Crystal record: Sr3V2O6 (I4/mmm)

This crystal was built from Sr3Fe2O6 (I4/mmm) by replacing Fe by V.

The geometry is from r2SCAN (our DFT code, 500 eV cutoff) under symmetry constraints. Values from PBEsol (our DFT code) and the machine-learned potential PET-OMat-S follow a separate relaxation.

Computing times, on virtual CPUs of a shared Intel Xeon server
Method | k-points | One run
r2SCAN (our DFT code) | 9×9×9 | 4.3 min on 1 CPU
PBEsol (our DFT code) | 9×9×9 | 2.3 min on 1 CPU
r2SCAN+rVV10 (our DFT code) | 9×9×9 | 2.3 min on 1 CPU
HSE06 (our DFT code) | 9×9×9 | 2.2 min on 16 CPUs
HSE06 (VASP) | 5×5×5 | not given
PET-OMat-S | n/a | under 1 s on 1 CPU
PBEsol+DMFT (w2dynamics) | 10×10×10 | not given
One run is the wall time to compute the 11-atom cell from scratch, at fixed geometry with those k-points, plus any analysis of its bands, orbitals and charges, which differs between methods. DMFT's k-points and times are for primitive cells, which can have fewer atoms, and one run covers its bands and all the iterations of its loop.

r2SCAN tends to overstate a metal's moments. r2SCAN often misses the gap of magnetic compounds like this one. The density of states is a broadened average over interpolated bands, and can be 20% or more from the value at the Fermi level itself. Bulk Sr3V2O6 was computed with parallel spins. At its relaxed geometry under PBEsol, the lower of two antiparallel starts ends within 15 meV per magnetic atom, so the true order is left open. That test may not hold for r2SCAN, which finds much larger moments.

data_Sr3V2O6
_symmetry_space_group_name_H-M 'I4/mmm'
_symmetry_Int_Tables_number 139
_cell_length_a 3.866
_cell_length_b 3.866
_cell_length_c 20.013
_cell_angle_alpha 90
_cell_angle_beta 90
_cell_angle_gamma 90
loop_
_atom_site_label
_atom_site_fract_x
_atom_site_fract_y
_atom_site_fract_z
O1 0 0 0.3054
O2 0 0.5 0.0867
V1 0 0 0.4024
Sr1 0 0 0
Sr2 0 0 0.1829

Formation energy (eV/atom): r2SCAN gives −2.882
Spin moment per atom (μB): r2SCAN gives 0.33, PBEsol gives 0.23
Volume per atom (Å³): r2SCAN gives 13.60, PET-OMat-S gives 14.56
Bulk modulus (GPa): PET-OMat-S gives 105
Density of states within 0.4 eV of E_F (states/eV per atom): r2SCAN gives 0.36, PBEsol gives 0.43
Highest phonon at Γ (cm⁻¹): r2SCAN gives 619, PET-OMat-S gives 597

It has no band gap in r2SCAN, and the states at the Fermi level are mainly V d. Dynamical mean-field theory (PBEsol+DMFT in w2dynamics; U = 5.8 eV and J = 0.64 eV on V d; a static U of 8 eV on O p) describes the paramagnet at 600 K. Such results depend on U and J, and some true Mott insulators stay metals. The paramagnet is a metal whose quasiparticles are damped, so its mass enhancement is rough. It has a mass enhancement of 5.7 and unscreened d moments of up to 1.8 μB.

At 0 K, r2SCAN finds no imaginary vibration at the zone centre, though PET-OMat-S finds it unstable, with imaginary vibration in a supercell of 44 atoms (down to 212i cm⁻¹).